Relaxed structures: CaMn2Ge2

Films of CaMn2Ge2 with (100) faces were cut to different thicknesses. Each has the bulk's composition, and bare surfaces. The in-plane lattice was held at the bulk's, and all atoms relaxed.

CaMn2Ge2 (I4/mmm), spin-polarized, relaxed in PBEsol (GPAW):
{"group": "I4/mmm", "cell": {"a": 3.941, "c": 10.805}, "sites": [["Ca", "2a", 0, 0, 0], ["Ge", "4e", 0, 0, 0.3764], ["Mn", "4d", 0, 0.5, 0.25]]}

The (100) surface of CaMn2Ge2 (I4/mmm), 3.9 Å film, spin-polarized, relaxed in PBEsol (GPAW):
10
Lattice="10.8052 0 0 0 3.9415 0 0 0 14.9662" pbc="T T F"
Ge 1.331 1.971 6.256
Ge 9.474 1.971 6.256
Mn 2.627 0 6.63
Mn 8.179 0 6.63
Ca 5.403 1.971 6.821
Ca 0 0 8.146
Mn 2.776 1.971 8.336
Mn 8.029 1.971 8.336
Ge 4.072 0 8.71
Ge 6.734 0 8.71

The (100) surface of CaMn2Ge2 (I4/mmm), 5.9 Å film, spin-polarized, relaxed in PBEsol (GPAW):
15
Lattice="10.8052 0 0 0 3.9415 0 0 0 16.9323" pbc="T T F"
Ge 1.302 1.971 6.414
Ge 9.504 1.971 6.414
Ca 5.403 1.971 6.533
Mn 2.578 0 6.702
Mn 8.227 0 6.702
Ca 0 0 8.466
Ge 4.16 0 8.466
Ge 6.645 0 8.466
Mn 2.699 1.971 8.466
Mn 8.106 1.971 8.466
Mn 2.578 0 10.23
Mn 8.227 0 10.23
Ca 5.403 1.971 10.4
Ge 1.302 1.971 10.518
Ge 9.504 1.971 10.518

The (100) surface of CaMn2Ge2 (I4/mmm), 7.9 Å film, spin-polarized, relaxed in PBEsol (GPAW):
20
Lattice="10.8052 0 0 0 3.9415 0 0 0 18.8985" pbc="T T F"
Ge 1.349 1.971 6.39
Ge 9.456 1.971 6.39
Ca 5.403 1.971 6.592
Mn 2.63 0 6.694
Mn 8.175 0 6.694
Ca 0 0 8.332
Mn 2.734 1.971 8.464
Mn 8.071 1.971 8.464
Ge 4.124 0 8.568
Ge 6.681 0 8.568
Ge 1.279 1.971 10.33
Ge 9.527 1.971 10.33
Mn 2.669 0 10.435
Mn 8.137 0 10.435
Ca 5.403 1.971 10.567
Mn 2.772 1.971 12.204
Mn 8.033 1.971 12.204
Ca 0 0 12.307
Ge 4.053 0 12.508
Ge 6.752 0 12.508
